Relaxed structures: WS3

Hydrostatic pressure was applied to WS3. The atoms and the lattice relaxed at each pressure.

WS3 (P6/mmm), at 1 GPa, relaxed in PBEsol:
{"group": "P6/mmm", "cell": {"a": 8.987, "c": 4.62}, "sites": [["S", "3g", 0, 0.5, 0.5], ["S", "6l", 0.2127, 0.4254, 0], ["W", "3f", 0, 0.5, 0]]}

WS3 (P6/mmm), at 3 GPa, relaxed in PBEsol:
{"group": "P6/mmm", "cell": {"a": 8.909, "c": 4.589}, "sites": [["S", "3g", 0, 0.5, 0.5], ["S", "6l", 0.2109, 0.4219, 0], ["W", "3f", 0, 0.5, 0]]}
